Relaxed structures from a DFT study of S on N's site in Si2CN4 (Aea2)

They can include metastable forms and reference structures, such as a clean host or a free molecule. Learned potentials proposed many of the starting structures, and made any amorphous part.

A periodic cell (C24N95SSi48, charge -1), relaxed in r2SCAN:
168
Lattice="0 -13.9259 0 0 0 -14.5487 10.9346 -6.963 -7.2743" pbc="T T T"
S 10.37 -19.707 -21.19
N 10.279 -16.753 -21.101
Si 7.649 -18.1 -19.398
Si 10.367 -16.693 -19.39
Si 8.773 -9.765 -19.418
N 8.441 -8.142 -19.148
C 8.147 -6.973 -19.135
N 7.812 -5.82 -19.042
N 10.607 -15.095 -18.871
C 10.893 -13.93 -18.927
N 7.534 -10.724 -18.669
N 10.28 -10.154 -18.672
N 8.879 -17.169 -18.64
Si 8.706 -16.77 -16.977
Si 7.682 -11.112 -16.997
Si 4.927 -9.796 -16.967
Si 10.418 -9.779 -16.995
Si 5.978 -4.15 -16.978
C 10.925 -20.877 -16.775
C 8.17 -13.947 -16.765
N 8.048 -12.746 -16.752
N 8.286 -15.147 -16.718
N 5.295 -8.167 -16.699
N 10.769 -8.148 -16.735
C 5.441 -6.97 -16.742
N 5.583 -5.774 -16.724
N 7.495 -17.741 -16.216
N 10.22 -17.108 -16.215
N 6.169 -10.756 -16.236
N 3.415 -10.168 -16.225
N 8.905 -10.154 -16.237
N 4.764 -3.188 -16.214
Si 6.002 -11.123 -14.561
Si 8.74 -9.797 -14.561
Si 7.648 -18.086 -14.542
Si 4.915 -16.755 -14.541
Si 10.382 -16.751 -14.544
Si 0.397 -11.091 -14.485
Si 3.232 -9.843 -14.545
Si 2.244 -4.227 -14.546
C 1.155 -14.587 -14.374
N 2.807 -5.805 -14.352
N 0.357 -1.547 -14.436
N 5.304 -15.136 -14.267
N 10.747 -15.121 -14.278
C 5.472 -13.944 -14.316
C 10.928 -13.93 -14.322
N 5.662 -12.754 -14.304
N 2.87 -8.213 -14.26
N 8.374 -8.17 -14.3
C 2.825 -7.012 -14.335
C 8.202 -6.977 -14.314
N 8.032 -5.785 -14.266
N 6.133 -17.731 -13.795
N 8.869 -17.118 -13.795
N 2.006 -10.789 -13.809
N 7.515 -10.751 -13.806
N 4.766 -10.184 -13.808
N 10.253 -10.153 -13.807
N 0.685 -4.078 -13.794
N 3.397 -3.178 -13.791
Si 8.724 -16.764 -12.116
Si 2.159 -11.125 -12.139
Si 7.668 -11.114 -12.128
Si 4.92 -9.807 -12.137
Si 10.41 -9.804 -12.129
Si 0.56 -4.22 -12.086
Si 5.99 -4.161 -12.118
Si 3.266 -2.802 -12.118
N 8.374 -15.129 -11.852
C 8.207 -13.936 -11.885
N 8.045 -12.741 -11.861
N 5.301 -8.177 -11.892
N 10.804 -8.188 -11.861
C 5.458 -6.981 -11.9
N 5.616 -5.787 -11.85
N 2.936 -15.111 -11.79
C 2.721 -13.924 -11.841
N 2.534 -12.736 -11.785
N 0.236 -5.795 -11.605
N 7.502 -17.721 -11.369
N 10.229 -17.153 -11.372
N 6.151 -10.761 -11.382
N 0.682 -10.675 -11.371
N 3.409 -10.162 -11.391
N 8.888 -10.142 -11.384
N 2.064 -3.781 -11.367
N 4.781 -3.187 -11.373
Si 7.665 -18.088 -9.689
Si 10.397 -16.805 -9.689
Si 4.944 -16.737 -9.702
Si 0.512 -11.083 -9.717
Si 5.993 -11.095 -9.701
Si 3.249 -9.783 -9.723
Si 8.76 -9.795 -9.698
Si 2.221 -4.136 -9.693
N 10.769 -15.174 -9.477
C 5.477 -13.916 -9.459
N 0.145 -12.719 -9.469
N 2.878 -8.15 -9.475
C 2.745 -6.952 -9.467
C 8.258 -6.976 -9.455
N 7.984 -5.804 -9.483
N 5.31 -15.109 -9.446
N 5.648 -12.723 -9.409
N 8.513 -8.156 -9.398
N 2.613 -5.754 -9.398
N 2.027 -10.733 -8.956
N 7.5 -10.708 -8.956
N 10.24 -10.291 -8.967
N 4.761 -10.139 -8.957
N 0.701 -3.772 -8.955
N 3.428 -3.155 -8.95
N 6.153 -17.704 -8.943
N 8.876 -17.12 -8.941
Si 8.715 -16.681 -7.273
Si 2.188 -11.098 -7.286
Si 7.682 -11.069 -7.284
Si 10.485 -9.985 -7.298
Si 4.921 -9.763 -7.283
Si 0.542 -4.147 -7.287
Si 6.01 -4.123 -7.263
Si 3.269 -2.807 -7.276
N 8.111 -15.091 -7.147
C 8.099 -13.889 -7.101
N 2.872 -15.114 -7.007
C 2.717 -13.919 -7.048
N 2.56 -12.725 -7.031
N 8.079 -12.683 -6.999
N 5.261 -8.131 -7.029
C 5.446 -6.938 -7.042
N 0.174 -5.775 -7.032
N 5.616 -5.747 -7
N 7.52 -17.692 -6.512
N 0.675 -10.752 -6.527
N 6.17 -10.697 -6.533
N 3.416 -10.153 -6.522
N 8.936 -10.12 -6.548
N 2.053 -3.783 -6.535
N 4.781 -3.155 -6.524
Si 0.527 -11.125 -4.852
Si 6.013 -11.082 -4.861
Si 2.214 -4.16 -4.866
Si 4.927 -16.728 -4.845
Si 3.256 -9.803 -4.841
N 5.252 -15.091 -4.583
C 5.458 -13.905 -4.634
N 0.179 -12.762 -4.619
N 5.661 -12.716 -4.631
N 2.885 -8.176 -4.578
C 2.739 -6.981 -4.629
N 2.595 -5.785 -4.625
C 0.021 -0.029 -4.627
N 6.145 -17.671 -4.091
N 2.033 -10.762 -4.095
N 4.779 -10.145 -4.099
N 0.693 -3.82 -4.12
N 3.418 -3.2 -4.102
Si 0.563 -4.215 -2.452
Si 2.176 -11.13 -2.405
Si 3.253 -2.833 -2.425
N 2.902 -15.134 -2.228
C 2.738 -13.941 -2.224
N 2.601 -12.746 -2.203
C 0.047 -7.03 -2.231
N 0.27 -5.847 -2.209
N 0.675 -10.777 -1.653
N 2.049 -3.814 -1.667

A periodic cell (C12N47SSi24, charge -1), relaxed in r2SCAN:
84
Lattice="10.9346 0 0 5.4673 -6.963 -7.2743 5.4673 6.963 -7.2743" pbc="T T T"
C 16.394 0.01 -14.329
C 10.666 -0.129 -13.348
N 13.804 -1.172 -11.878
C 13.684 0.026 -11.911
C 19.121 -0.009 -11.871
N 13.594 1.227 -11.869
N 19.221 -1.212 -11.829
N 18.875 1.175 -11.787
Si 7.726 -4.076 -9.766
Si 13.162 -4.144 -9.721
Si 10.442 -2.821 -9.726
Si 15.896 -2.753 -9.728
Si 11.471 2.809 -9.722
Si 16.936 2.905 -9.694
Si 8.762 4.19 -9.732
Si 14.197 4.153 -9.684
N 10.857 -1.197 -9.511
N 16.144 -1.098 -9.461
C 10.946 0.004 -9.521
C 16.352 0.09 -9.47
N 11.031 1.205 -9.446
N 16.539 1.281 -9.412
N 11.659 -3.77 -8.952
N 17.178 -3.636 -9.002
N 14.398 -3.204 -8.97
N 8.933 -3.136 -8.962
N 12.999 3.118 -8.976
N 7.532 3.246 -8.972
N 10.273 3.814 -8.976
N 15.733 3.888 -8.94
S 16.585 -6.2 -7.694
Si 6.043 -4.182 -7.362
Si 11.47 -4.138 -7.282
Si 14.232 -2.895 -7.285
Si 8.749 -2.796 -7.289
Si 13.108 2.74 -7.298
Si 7.683 2.851 -7.305
Si 10.416 4.154 -7.295
Si 15.853 4.177 -7.215
C 13.636 -0.089 -7.052
C 8.239 0.029 -7.081
N 13.375 1.087 -7.061
N 8.106 1.226 -7.086
N 11.028 -5.751 -7.038
N 13.886 -1.267 -6.983
N 8.371 -1.169 -7.018
N 10.817 5.773 -7.013
N 6.17 3.154 -6.552
N 11.602 3.153 -6.554
N 14.335 3.659 -6.554
N 7.536 -3.77 -6.54
N 12.996 -3.842 -6.531
N 15.74 -3.269 -6.544
N 10.27 -3.142 -6.532
N 8.894 3.821 -6.547
N 5.051 5.608 -6.362
Si 7.698 -4.127 -4.866
Si 4.963 -2.86 -4.886
Si 10.409 -2.769 -4.854
Si 6.026 2.802 -4.874
Si 11.485 2.864 -4.859
Si 8.74 4.177 -4.871
Si 14.256 4.171 -4.913
Si 13.139 -4.162 -4.841
N 5.342 -1.226 -4.662
C 5.524 -0.034 -4.67
N 10.743 -1.133 -4.61
C 10.916 0.06 -4.599
N 5.716 1.154 -4.628
N 11.079 1.252 -4.536
N 13.01 3.215 -4.159
N 6.182 -3.796 -4.115
N 11.635 -3.715 -4.101
N 3.446 -3.191 -4.124
N 8.899 -3.142 -4.099
N 7.539 3.188 -4.12
N 4.783 3.701 -4.092
N 10.268 3.855 -4.131
C 2.827 0.065 -2.288
N 2.72 1.263 -2.316
N 2.954 -1.136 -2.215
C 8.151 -0.013 -2.194
N 8.006 1.18 -2.211
N 8.256 -1.213 -2.127

A periodic cell (C12N47SSi24, atomic moments summing to 0.6 μB), relaxed in r2SCAN:
84
Lattice="10.9346 0 0 5.4673 -6.963 -7.2743 5.4673 6.963 -7.2743" pbc="T T T"
C 16.392 0.009 -14.293
C 10.902 -0.155 -13.796
C 13.671 0.002 -11.873
C 19.142 -0.008 -11.882
N 18.984 1.189 -11.852
N 13.78 -1.196 -11.849
N 19.281 -1.205 -11.843
N 13.568 1.203 -11.83
Si 13.143 -4.152 -9.7
Si 7.709 -4.085 -9.723
Si 10.43 -2.812 -9.707
Si 15.866 -2.758 -9.722
Si 11.459 2.818 -9.683
Si 16.945 2.866 -9.681
Si 14.196 4.148 -9.666
Si 8.745 4.188 -9.696
N 10.834 -1.187 -9.492
N 16.108 -1.113 -9.465
C 10.93 0.014 -9.475
C 16.346 0.067 -9.455
N 11.022 1.214 -9.393
N 16.565 1.25 -9.38
N 17.153 -3.628 -8.97
N 10.264 3.833 -8.952
N 11.64 -3.768 -8.937
N 14.385 -3.214 -8.948
N 8.918 -3.137 -8.945
N 12.991 3.134 -8.945
N 7.53 3.212 -8.947
N 15.733 3.844 -8.919
S 16.386 -6.076 -7.875
Si 6.029 -4.08 -7.322
Si 11.468 -4.139 -7.266
Si 14.211 -2.857 -7.269
Si 8.747 -2.817 -7.265
Si 7.694 2.801 -7.284
Si 13.109 2.772 -7.266
Si 10.404 4.158 -7.266
Si 15.87 4.076 -7.209
N 8.147 1.188 -7.071
N 11.065 -5.757 -7.011
N 8.304 -1.216 -6.959
N 13.888 -1.226 -6.998
C 8.225 -0.014 -7.045
C 13.656 -0.044 -7.028
N 13.422 1.137 -6.995
N 10.781 5.776 -6.963
N 7.532 -3.822 -6.522
N 12.986 -3.803 -6.512
N 10.259 -3.159 -6.51
N 15.724 -3.227 -6.506
N 6.163 3.065 -6.534
N 11.602 3.163 -6.526
N 14.341 3.71 -6.52
N 8.881 3.799 -6.529
N 5.269 5.594 -6.522
Si 14.211 4.14 -4.861
Si 8.72 4.154 -4.856
Si 7.689 -4.147 -4.829
Si 13.146 -4.148 -4.831
Si 4.952 -2.843 -4.838
Si 10.409 -2.797 -4.834
Si 6.01 2.781 -4.84
Si 11.458 2.837 -4.843
N 5.36 -1.228 -4.604
N 10.778 -1.169 -4.581
C 5.505 -0.032 -4.599
C 10.921 0.028 -4.585
N 5.655 1.161 -4.534
N 11.06 1.225 -4.528
N 6.162 -3.816 -4.09
N 11.631 -3.766 -4.088
N 3.432 -3.169 -4.093
N 8.894 -3.155 -4.078
N 7.523 3.167 -4.101
N 12.979 3.199 -4.117
N 4.78 3.743 -4.094
N 10.246 3.827 -4.113
N 2.904 -1.144 -2.17
C 8.134 -0.02 -2.176
C 2.786 0.057 -2.232
N 7.959 1.169 -2.199
N 2.667 1.257 -2.234
N 8.295 -1.213 -2.09

A periodic cell (C12N47SSi24, charge +1), relaxed in HSE06:
84
Lattice="10.9346 0 0 5.4673 -6.963 -7.2743 5.4673 6.963 -7.2743" pbc="T T T"
C 10.849 -0.232 -14.258
C 16.407 0.009 -14.332
N 13.843 -1.174 -11.881
N 19.318 -1.172 -11.935
C 13.674 0.012 -11.9
C 19.087 0.004 -11.879
N 13.493 1.199 -11.878
N 18.876 1.18 -11.796
Si 7.693 -4.162 -9.705
Si 13.156 -4.15 -9.7
Si 10.427 -2.805 -9.703
Si 15.868 -2.818 -9.718
Si 11.458 2.831 -9.711
Si 16.955 2.774 -9.735
Si 8.719 4.134 -9.699
Si 14.208 4.145 -9.708
C 10.936 0.01 -9.477
C 16.436 -0.032 -9.484
N 16.616 1.147 -9.494
N 11.119 1.194 -9.483
N 10.75 -1.174 -9.422
N 16.261 -1.216 -9.416
N 11.645 -3.775 -8.953
N 17.1 -3.78 -8.954
N 8.913 -3.2 -8.959
N 7.51 3.157 -8.95
N 12.965 3.216 -8.96
N 15.702 3.674 -8.967
N 10.234 3.783 -8.954
N 14.374 -3.185 -8.942
Si 11.487 -4.147 -7.28
Si 6.026 -3.913 -7.28
Si 8.772 -2.823 -7.29
Si 14.17 -2.76 -7.286
Si 7.719 2.772 -7.284
Si 13.127 2.842 -7.291
Si 15.893 3.912 -7.307
Si 10.404 4.159 -7.284
N 5.501 5.597 -7.182
N 13.697 -1.165 -7.062
C 8.253 -0.026 -7.064
C 13.619 0.032 -7.08
N 8.177 1.169 -7.056
N 11.11 -5.768 -7.018
N 8.326 -1.222 -7.022
N 13.534 1.225 -7.049
N 10.769 5.787 -7.046
S 4.921 -5.72 -6.542
N 7.535 -3.794 -6.534
N 13.012 -3.794 -6.529
N 10.271 -3.171 -6.532
N 15.726 -3.004 -6.523
N 6.184 3.049 -6.515
N 11.632 3.204 -6.527
N 8.889 3.792 -6.533
N 14.385 3.781 -6.533
Si 10.411 -2.796 -4.859
Si 11.479 2.827 -4.856
Si 8.742 4.157 -4.859
Si 14.218 4.154 -4.851
Si 7.676 -4.133 -4.842
Si 13.131 -4.144 -4.849
Si 4.931 -2.756 -4.809
Si 6.021 2.805 -4.815
N 10.774 -1.17 -4.609
C 10.947 0.015 -4.63
N 11.12 1.201 -4.598
N 5.274 -1.157 -4.456
C 5.454 0.026 -4.497
N 5.628 1.209 -4.472
N 6.156 -3.756 -4.114
N 11.625 -3.763 -4.111
N 3.423 -3.189 -4.102
N 8.892 -3.158 -4.112
N 7.534 3.19 -4.098
N 12.999 3.185 -4.102
N 4.809 3.819 -4.115
N 10.256 3.792 -4.111
N 2.853 -1.205 -2.179
C 2.7 -0.018 -2.19
C 8.262 0 -2.188
N 8.05 1.179 -2.195
N 8.494 -1.177 -2.12
N 2.525 1.169 -2.138

A periodic cell (C12N47SSi24, net moment 1 μB), relaxed in HSE06:
84
Lattice="10.9346 0 0 5.4673 -6.963 -7.2743 5.4673 6.963 -7.2743" pbc="T T T"
C 16.393 0.015 -14.321
N 13.845 -1.182 -11.861
N 19.348 -1.153 -11.881
C 13.666 0.003 -11.876
C 19.108 0.022 -11.874
N 13.491 1.19 -11.834
N 18.87 1.194 -11.819
Si 7.681 -4.15 -9.707
Si 13.139 -4.148 -9.69
Si 10.405 -2.804 -9.693
Si 15.871 -2.839 -9.699
Si 11.449 2.833 -9.7
Si 16.932 2.783 -9.721
Si 8.705 4.141 -9.69
Si 14.201 4.141 -9.701
C 10.93 0.012 -9.459
C 16.431 -0.039 -9.492
N 16.603 1.143 -9.509
N 10.745 -1.172 -9.419
N 16.266 -1.225 -9.424
N 11.115 1.196 -9.445
N 15.677 3.667 -8.955
N 11.629 -3.764 -8.943
N 17.094 -3.804 -8.946
N 8.893 -3.186 -8.947
N 14.362 -3.187 -8.938
N 7.495 3.162 -8.943
N 12.952 3.225 -8.949
N 10.221 3.78 -8.945
Si 11.469 -4.134 -7.27
Si 5.971 -4.05 -7.257
Si 8.726 -2.833 -7.274
Si 14.175 -2.763 -7.278
Si 7.684 2.781 -7.271
Si 13.144 2.865 -7.279
Si 15.919 4.038 -7.3
Si 10.389 4.158 -7.276
N 5.679 5.579 -7.266
C 5.926 6.764 -7.278
N 13.713 -1.15 -7.078
C 13.635 0.047 -7.074
N 8.144 1.168 -7.055
N 11.109 -5.764 -7.007
N 8.299 -1.223 -6.991
C 8.221 -0.027 -7.048
N 13.55 1.242 -7.025
N 10.741 5.793 -7.036
S 15.924 -5.853 -6.656
N 7.507 -3.812 -6.527
N 12.984 -3.763 -6.521
N 10.24 -3.178 -6.524
N 15.714 -3.023 -6.525
N 6.153 3.044 -6.51
N 11.631 3.217 -6.524
N 8.88 3.778 -6.519
N 14.381 3.822 -6.532
Si 10.383 -2.798 -4.852
Si 11.481 2.835 -4.854
Si 14.219 4.175 -4.853
Si 7.652 -4.149 -4.841
Si 13.117 -4.132 -4.848
Si 4.917 -2.778 -4.823
Si 6.002 2.8 -4.819
Si 8.732 4.147 -4.845
N 10.734 -1.163 -4.614
C 10.939 0.017 -4.633
N 11.146 1.198 -4.606
N 5.273 -1.17 -4.47
C 5.449 0.014 -4.498
N 5.622 1.198 -4.459
N 6.139 -3.763 -4.102
N 11.609 -3.75 -4.103
N 3.409 -3.186 -4.093
N 8.868 -3.167 -4.108
N 7.517 3.186 -4.089
N 12.987 3.221 -4.101
N 4.794 3.805 -4.1
N 10.245 3.77 -4.099
N 2.861 -1.196 -2.169
C 2.727 -0.006 -2.215
C 8.241 0.001 -2.181
N 2.607 1.187 -2.229
N 8.017 1.179 -2.181
N 8.469 -1.176 -2.135

A periodic cell (C12N47SSi24, charge -1), relaxed in HSE06:
84
Lattice="10.9346 0 0 5.4673 -6.963 -7.2743 5.4673 6.963 -7.2743" pbc="T T T"
C 16.377 0.039 -14.335
N 19.36 -1.161 -11.881
C 13.666 0.029 -11.854
C 19.065 0.001 -11.877
N 13.864 -1.155 -11.816
N 18.734 1.149 -11.806
N 13.492 1.215 -11.807
Si 7.647 -4.146 -9.686
Si 13.141 -4.122 -9.68
Si 10.391 -2.795 -9.694
Si 15.875 -2.833 -9.685
Si 16.927 2.793 -9.725
Si 11.44 2.864 -9.704
Si 8.693 4.136 -9.708
Si 14.195 4.165 -9.699
N 16.268 -1.205 -9.474
N 10.709 -1.148 -9.463
C 10.913 0.035 -9.492
C 16.422 -0.02 -9.503
N 11.116 1.217 -9.463
N 16.581 1.166 -9.484
N 15.672 3.676 -8.951
N 17.083 -3.782 -8.927
N 11.627 -3.733 -8.939
N 8.885 -3.193 -8.946
N 14.354 -3.151 -8.937
N 7.486 3.169 -8.935
N 12.94 3.256 -8.941
N 10.202 3.792 -8.935
Si 11.469 -4.106 -7.269
Si 8.695 -2.846 -7.271
Si 14.181 -2.724 -7.27
Si 7.687 2.768 -7.267
Si 13.117 2.883 -7.275
Si 15.916 3.958 -7.282
Si 10.359 4.183 -7.269
Si 5.865 -4.08 -7.208
C 6.556 6.322 -7.156
N 13.591 -1.132 -7.136
C 8.269 -0.018 -7.07
C 13.549 0.062 -7.096
N 8.23 1.182 -7.074
N 5.765 5.448 -7.139
N 11.118 -5.745 -7.04
N 8.328 -1.211 -7.019
N 13.489 1.26 -7.015
N 10.704 5.82 -7.037
S 15.834 -5.721 -6.609
N 7.47 -3.782 -6.523
N 12.977 -3.732 -6.515
N 10.22 -3.179 -6.52
N 15.741 -2.789 -6.548
N 6.136 2.929 -6.504
N 11.612 3.257 -6.515
N 8.852 3.802 -6.508
N 14.376 3.81 -6.523
Si 13.116 -4.162 -4.86
Si 7.626 -4.133 -4.853
Si 10.375 -2.793 -4.85
Si 4.901 -2.754 -4.836
Si 6.006 2.771 -4.797
Si 11.467 2.851 -4.848
Si 8.723 4.178 -4.831
Si 14.216 4.168 -4.843
N 10.723 -1.153 -4.624
C 10.928 0.028 -4.646
N 11.133 1.209 -4.632
C 5.422 0.012 -4.391
N 5.663 1.186 -4.364
N 5.174 -1.155 -4.335
N 6.144 -3.698 -4.086
N 11.609 -3.733 -4.103
N 3.412 -3.239 -4.097
N 8.863 -3.157 -4.103
N 7.512 3.209 -4.083
N 12.973 3.226 -4.092
N 4.791 3.788 -4.099
N 10.233 3.777 -4.09
N 2.831 -1.2 -2.258
C 2.7 -0.008 -2.254
C 8.251 0.027 -2.171
N 2.587 1.185 -2.248
N 8.006 1.199 -2.19
N 8.483 -1.151 -2.128

A periodic cell (C12N47SSi24, charge +1), relaxed in DD-RSH-CAM:
84
Lattice="10.9346 0 0 5.4673 -6.963 -7.2743 5.4673 6.963 -7.2743" pbc="T T T"
C 16.41 0.007 -14.351
C 10.824 -0.253 -14.261
N 19.36 -1.165 -11.963
N 13.867 -1.159 -11.906
C 13.672 0.016 -11.927
C 19.106 0 -11.908
N 13.464 1.191 -11.919
N 18.869 1.165 -11.835
Si 7.695 -4.151 -9.69
Si 13.16 -4.153 -9.691
Si 10.433 -2.808 -9.694
Si 15.863 -2.811 -9.713
Si 11.457 2.83 -9.7
Si 16.954 2.777 -9.723
Si 8.718 4.141 -9.685
Si 14.206 4.139 -9.692
N 10.735 -1.165 -9.457
C 10.941 0.009 -9.499
C 16.426 -0.024 -9.502
N 16.643 1.142 -9.509
N 11.146 1.183 -9.502
N 16.212 -1.195 -9.446
N 11.663 -3.752 -8.934
N 17.116 -3.728 -8.932
N 8.931 -3.218 -8.936
N 14.386 -3.209 -8.922
N 7.496 3.187 -8.93
N 12.953 3.231 -8.937
N 15.688 3.645 -8.943
N 10.224 3.762 -8.935
Si 11.493 -4.151 -7.269
Si 6.038 -3.865 -7.266
Si 8.789 -2.817 -7.276
Si 14.172 -2.766 -7.274
Si 7.716 2.778 -7.275
Si 13.113 2.833 -7.277
Si 15.881 3.89 -7.288
Si 10.4 4.16 -7.271
N 5.433 5.582 -7.167
N 8.384 -1.203 -7.051
N 13.737 -1.159 -7.085
C 8.262 -0.019 -7.086
C 13.613 0.025 -7.098
N 8.138 1.164 -7.078
N 13.483 1.207 -7.072
N 10.74 5.796 -7.067
N 11.143 -5.782 -7.045
S 4.944 -5.704 -6.557
N 13.004 -3.776 -6.51
N 7.531 -3.74 -6.507
N 10.271 -3.2 -6.509
N 15.716 -3.019 -6.504
N 6.193 3.069 -6.497
N 11.632 3.226 -6.505
N 14.383 3.733 -6.51
N 8.896 3.773 -6.513
Si 7.675 -4.128 -4.829
Si 13.135 -4.148 -4.838
Si 4.926 -2.763 -4.797
Si 10.412 -2.802 -4.843
Si 6.024 2.802 -4.804
Si 11.48 2.824 -4.842
Si 14.219 4.147 -4.84
Si 8.742 4.16 -4.847
N 10.744 -1.162 -4.631
C 10.945 0.012 -4.648
N 11.147 1.186 -4.621
N 5.249 -1.15 -4.489
C 5.461 0.02 -4.525
N 5.667 1.189 -4.506
N 6.164 -3.735 -4.094
N 11.64 -3.745 -4.091
N 3.432 -3.213 -4.077
N 8.903 -3.182 -4.087
N 7.525 3.216 -4.078
N 12.989 3.208 -4.078
N 4.795 3.783 -4.093
N 10.244 3.765 -4.094
N 2.888 -1.184 -2.197
C 2.702 -0.008 -2.204
C 8.257 -0.005 -2.207
N 2.495 1.168 -2.157
N 8.025 1.163 -2.217
N 8.506 -1.172 -2.147

A periodic cell (C12N47SSi24, net moment 1 μB), relaxed in DD-RSH-CAM:
84
Lattice="10.9346 0 0 5.4673 -6.963 -7.2743 5.4673 6.963 -7.2743" pbc="T T T"
C 16.397 0.011 -14.344
N 13.874 -1.165 -11.887
N 19.367 -1.156 -11.921
C 13.669 0.009 -11.909
C 19.114 0.009 -11.906
N 13.468 1.185 -11.886
N 18.859 1.171 -11.851
Si 13.147 -4.152 -9.68
Si 7.683 -4.141 -9.689
Si 10.416 -2.808 -9.687
Si 15.869 -2.825 -9.689
Si 11.449 2.833 -9.69
Si 16.934 2.79 -9.706
Si 8.707 4.145 -9.678
Si 14.199 4.136 -9.685
N 10.729 -1.163 -9.461
N 16.209 -1.196 -9.455
C 10.932 0.011 -9.492
C 16.42 -0.024 -9.507
N 16.634 1.144 -9.517
N 11.134 1.186 -9.478
N 11.647 -3.749 -8.924
N 17.114 -3.747 -8.924
N 8.916 -3.207 -8.928
N 14.376 -3.21 -8.918
N 7.486 3.191 -8.922
N 12.943 3.234 -8.929
N 15.67 3.653 -8.936
N 10.214 3.764 -8.926
Si 11.476 -4.139 -7.259
Si 8.748 -2.823 -7.264
Si 14.178 -2.774 -7.265
Si 7.686 2.791 -7.259
Si 13.128 2.847 -7.267
Si 15.903 4.014 -7.281
Si 10.39 4.159 -7.263
C 5.884 6.733 -7.28
Si 5.989 -4.012 -7.245
N 5.562 5.579 -7.22
N 13.744 -1.156 -7.095
C 8.245 -0.013 -7.075
C 13.613 0.028 -7.094
N 8.114 1.17 -7.075
N 13.474 1.21 -7.054
N 10.721 5.802 -7.058
N 11.138 -5.779 -7.042
N 8.379 -1.196 -7.034
S 5.024 -5.822 -6.663
N 7.508 -3.754 -6.504
N 12.982 -3.757 -6.5
N 10.243 -3.201 -6.502
N 15.709 -3.036 -6.503
N 6.165 3.066 -6.492
N 11.632 3.232 -6.502
N 8.888 3.771 -6.5
N 14.382 3.76 -6.508
Si 7.657 -4.138 -4.831
Si 13.126 -4.143 -4.833
Si 4.918 -2.776 -4.807
Si 10.396 -2.802 -4.837
Si 6.008 2.799 -4.809
Si 11.475 2.832 -4.839
Si 8.731 4.152 -4.832
Si 14.216 4.159 -4.843
N 10.718 -1.157 -4.633
C 10.939 0.014 -4.648
N 11.161 1.185 -4.626
N 5.241 -1.157 -4.492
C 5.453 0.013 -4.518
N 5.663 1.183 -4.488
N 6.153 -3.739 -4.082
N 11.627 -3.74 -4.082
N 3.422 -3.209 -4.071
N 8.89 -3.19 -4.085
N 7.509 3.211 -4.069
N 12.976 3.228 -4.078
N 4.783 3.774 -4.082
N 10.236 3.758 -4.078
N 2.892 -1.179 -2.193
N 8.473 -1.172 -2.165
C 2.717 0 -2.22
C 8.237 -0.004 -2.204
N 2.549 1.181 -2.22
N 8.001 1.165 -2.208

A periodic cell (C12N47SSi24, charge -1), relaxed in DD-RSH-CAM:
84
Lattice="10.9346 0 0 5.4673 -6.963 -7.2743 5.4673 6.963 -7.2743" pbc="T T T"
C 16.381 0.035 -14.353
N 19.371 -1.157 -11.919
N 13.881 -1.141 -11.851
C 13.662 0.034 -11.89
C 19.081 0.001 -11.91
N 13.469 1.208 -11.856
N 18.755 1.144 -11.843
Si 7.65 -4.133 -9.669
Si 13.149 -4.127 -9.668
Si 10.402 -2.797 -9.688
Si 15.871 -2.821 -9.677
Si 16.925 2.795 -9.712
Si 11.432 2.863 -9.697
Si 8.689 4.148 -9.692
Si 14.189 4.156 -9.683
N 16.214 -1.182 -9.497
N 10.701 -1.141 -9.491
C 10.916 0.033 -9.515
C 16.416 -0.012 -9.519
N 11.131 1.206 -9.489
N 16.62 1.159 -9.5
N 11.641 -3.724 -8.922
N 17.103 -3.72 -8.908
N 8.908 -3.206 -8.927
N 14.364 -3.17 -8.918
N 7.471 3.199 -8.915
N 12.922 3.267 -8.922
N 15.655 3.643 -8.93
N 10.189 3.775 -8.916
Si 11.475 -4.113 -7.258
Si 8.716 -2.834 -7.26
Si 14.18 -2.728 -7.259
Si 7.683 2.773 -7.256
Si 13.098 2.871 -7.264
Si 15.899 3.921 -7.265
Si 10.357 4.184 -7.256
Si 5.883 -4.034 -7.199
N 13.606 -1.132 -7.155
C 6.54 6.238 -7.158
N 11.14 -5.76 -7.062
N 8.397 -1.189 -7.055
C 8.29 -0.007 -7.096
C 13.529 0.052 -7.118
N 8.204 1.182 -7.099
N 5.703 5.422 -7.131
N 10.69 5.827 -7.059
N 13.431 1.239 -7.047
S 15.891 -5.703 -6.635
N 7.471 -3.721 -6.5
N 12.975 -3.725 -6.498
N 10.225 -3.199 -6.501
N 15.729 -2.792 -6.525
N 6.142 2.936 -6.487
N 11.609 3.267 -6.495
N 8.856 3.791 -6.492
N 14.371 3.759 -6.503
Si 13.125 -4.158 -4.846
Si 7.628 -4.121 -4.847
Si 10.383 -2.799 -4.837
Si 4.899 -2.746 -4.819
Si 6.006 2.771 -4.785
Si 11.459 2.848 -4.833
Si 8.717 4.18 -4.821
Si 14.209 4.16 -4.834
C 10.928 0.024 -4.659
N 10.708 -1.147 -4.641
N 11.148 1.196 -4.647
C 5.428 0.014 -4.402
N 5.69 1.176 -4.383
N 5.164 -1.141 -4.347
N 6.151 -3.683 -4.071
N 11.622 -3.727 -4.083
N 3.417 -3.237 -4.074
N 8.878 -3.176 -4.08
N 7.5 3.228 -4.062
N 12.961 3.234 -4.073
N 4.778 3.768 -4.084
N 10.219 3.766 -4.072
N 2.86 -1.179 -2.258
N 8.491 -1.149 -2.155
C 2.692 0.002 -2.25
C 8.252 0.022 -2.191
N 2.539 1.184 -2.241
N 7.999 1.185 -2.211
